Relaxed structures: BaCaZn2Ge2

In BaCaZn2Ge2, every Ca atom was replaced by Sc, Sr or Y. Each began in the structure of BaCaZn2Ge2, and the atoms and the lattice relaxed within its symmetry.

BaCaZn2Ge2 (P-3m1), relaxed in PBEsol (our DFT code):
{"group": "P-3m1", "cell": {"a": 4.33, "c": 8.688}, "sites": [["Ba", "1a", 0, 0, 0], ["Ca", "1b", 0, 0, 0.5], ["Ge", "2d", "1/3", "2/3", 0.7271], ["Zn", "2d", "1/3", "2/3", 0.285]]}

BaCaZn2Ge2 (P-3m1), relaxed in AM05 (VASP):
{"group": "P-3m1", "cell": {"a": 4.347, "c": 8.686}, "sites": [["Ba", "1a", 0, 0, 0], ["Ca", "1b", 0, 0, 0.5], ["Ge", "2d", "1/3", "2/3", 0.7265], ["Zn", "2d", "1/3", "2/3", 0.2864]]}

BaScZn2Ge2 (P-3m1), relaxed in PBEsol (our DFT code):
{"group": "P-3m1", "cell": {"a": 4.322, "c": 7.892}, "sites": [["Ba", "1a", 0, 0, 0], ["Ge", "2d", "1/3", "2/3", 0.7118], ["Sc", "1b", 0, 0, 0.5], ["Zn", "2d", "1/3", "2/3", 0.3341]]}

BaScZn2Ge2 (P-3m1), relaxed in AM05 (VASP):
{"group": "P-3m1", "cell": {"a": 4.338, "c": 7.889}, "sites": [["Ba", "1a", 0, 0, 0], ["Ge", "2d", "1/3", "2/3", 0.7115], ["Sc", "1b", 0, 0, 0.5], ["Zn", "2d", "1/3", "2/3", 0.3354]]}

BaSrZn2Ge2 (P-3m1), relaxed in PBEsol (our DFT code):
{"group": "P-3m1", "cell": {"a": 4.342, "c": 9.243}, "sites": [["Ba", "1a", 0, 0, 0], ["Ge", "2d", "1/3", "2/3", 0.7396], ["Sr", "1b", 0, 0, 0.5], ["Zn", "2d", "1/3", "2/3", 0.2629]]}

BaSrZn2Ge2 (P-3m1), relaxed in AM05 (VASP):
{"group": "P-3m1", "cell": {"a": 4.358, "c": 9.279}, "sites": [["Ba", "1a", 0, 0, 0], ["Ge", "2d", "1/3", "2/3", 0.7398], ["Sr", "1b", 0, 0, 0.5], ["Zn", "2d", "1/3", "2/3", 0.2628]]}

BaYZn2Ge2 (P-3m1), relaxed in AM05 (VASP):
{"group": "P-3m1", "cell": {"a": 4.248, "c": 8.84}, "sites": [["Ba", "1a", 0, 0, 0], ["Ge", "2d", "1/3", "2/3", 0.7174], ["Y", "1b", 0, 0, 0.5], ["Zn", "2d", "1/3", "2/3", 0.2907]]}

BaYZn2Ge2 (P-3m1), held on the lattice of BaCaZn2Ge2, relaxed in r2SCAN (our DFT code):
{"group": "P-3m1", "cell": {"a": 4.348, "c": 8.933}, "sites": [["Ba", "1a", 0, 0, 0], ["Ge", "2d", "1/3", "2/3", 0.7202], ["Y", "1b", 0, 0, 0.5], ["Zn", "2d", "1/3", "2/3", 0.2932]]}

BaYZn2Ge2 (P-3m1), held on the lattice of BaCaZn2Ge2, relaxed in PBEsol (our DFT code):
{"group": "P-3m1", "cell": {"a": 4.33, "c": 8.688}, "sites": [["Ba", "1a", 0, 0, 0], ["Ge", "2d", "1/3", "2/3", 0.7195], ["Y", "1b", 0, 0, 0.5], ["Zn", "2d", "1/3", "2/3", 0.2972]]}

BaYZn2Ge2 (P-3m1), held on the lattice of BaCaZn2Ge2, relaxed in AM05 (VASP):
{"group": "P-3m1", "cell": {"a": 4.347, "c": 8.684}, "sites": [["Ba", "1a", 0, 0, 0], ["Ge", "2d", "1/3", "2/3", 0.7189], ["Y", "1b", 0, 0, 0.5], ["Zn", "2d", "1/3", "2/3", 0.2998]]}
